Relaxed structures: Sn2Hg2SeTe3

In Sn2Hg2SeTe3, every Hg atom was replaced by Mg, Zn or Cd. Each began in the structure of Sn2Hg2SeTe3, and the atoms and the lattice relaxed within its symmetry.

Sn2Mg2SeTe3 (R-3m), relaxed in PBEsol (VASP):
{"group": "R-3m", "cell": {"a": 4.239, "c": 41.943}, "sites": [["Mg", "6c", 0, 0, 0.3686], ["Se", "3a", 0, 0, 0], ["Sn", "6c", 0, 0, 0.1212], ["Te", "3b", 0, 0, 0.5], ["Te", "6c", 0, 0, 0.2585]]}

Sn2Zn2SeTe3 (R-3m), unstable to distortion according to a learned potential, relaxed in PBEsol (VASP):
{"group": "R-3m", "cell": {"a": 4.125, "c": 41.324}, "sites": [["Se", "3a", 0, 0, 0], ["Sn", "6c", 0, 0, 0.1189], ["Te", "3b", 0, 0, 0.5], ["Te", "6c", 0, 0, 0.2616], ["Zn", "6c", 0, 0, 0.367]]}

Sn2Cd2SeTe3 (R-3m), unstable to distortion according to a learned potential, relaxed in PBEsol (VASP):
{"group": "R-3m", "cell": {"a": 4.285, "c": 41.829}, "sites": [["Cd", "6c", 0, 0, 0.3692], ["Se", "3a", 0, 0, 0], ["Sn", "6c", 0, 0, 0.1215], ["Te", "3b", 0, 0, 0.5], ["Te", "6c", 0, 0, 0.2565]]}

Sn2Cd2SeTe3 (R-3m), held on the lattice of Sn2Hg2SeTe3, relaxed in r2SCAN (VASP):
{"group": "R-3m", "cell": {"a": 4.338, "c": 42.503}, "sites": [["Cd", "6c", 0, 0, 0.3694], ["Se", "3a", 0, 0, 0], ["Sn", "6c", 0, 0, 0.1217], ["Te", "3b", 0, 0, 0.5], ["Te", "6c", 0, 0, 0.2562]]}

Sn2Cd2SeTe3 (R-3m), held on the lattice of Sn2Hg2SeTe3, relaxed in PBEsol (VASP):
{"group": "R-3m", "cell": {"a": 4.277, "c": 42.031}, "sites": [["Cd", "6c", 0, 0, 0.3691], ["Se", "3a", 0, 0, 0], ["Sn", "6c", 0, 0, 0.1215], ["Te", "3b", 0, 0, 0.5], ["Te", "6c", 0, 0, 0.2565]]}
